Relaxed structures: BaZrO3

In BaZrO3, one Zr atom in 8 was replaced by Sn or Hf. All runs used one cell of 40 atoms, in which the atoms and the lattice relaxed.

Sn substituting for Zr in BaZrO3 (Pm-3m), 1 in 8, relaxed in LDA (VASP):
{"group": "Pm-3m", "cell": {"a": 8.306}, "sites": [["Ba", "8g", 0.2496, 0.2496, 0.2496], ["O", "6e", 0, 0, 0.249], ["O", "6f", 0.2499, 0.5, 0.5], ["O", "12h", 0, 0.2498, 0.5], ["Sn", "1a", 0, 0, 0], ["Zr", "1b", 0.5, 0.5, 0.5], ["Zr", "3c", 0, 0.5, 0.5], ["Zr", "3d", 0, 0, 0.5]]}

Hf substituting for Zr in BaZrO3 (Pm-3m), 1 in 8, relaxed in LDA (VASP):
{"group": "Pm-3m", "cell": {"a": 8.313}, "sites": [["Ba", "8g", 0.2497, 0.2497, 0.2497], ["Hf", "1a", 0, 0, 0], ["O", "6e", 0, 0, 0.2485], ["O", "6f", 0.2499, 0.5, 0.5], ["O", "12h", 0, 0.2499, 0.5], ["Zr", "1b", 0.5, 0.5, 0.5], ["Zr", "3c", 0, 0.5, 0.5], ["Zr", "3d", 0, 0, 0.5]]}
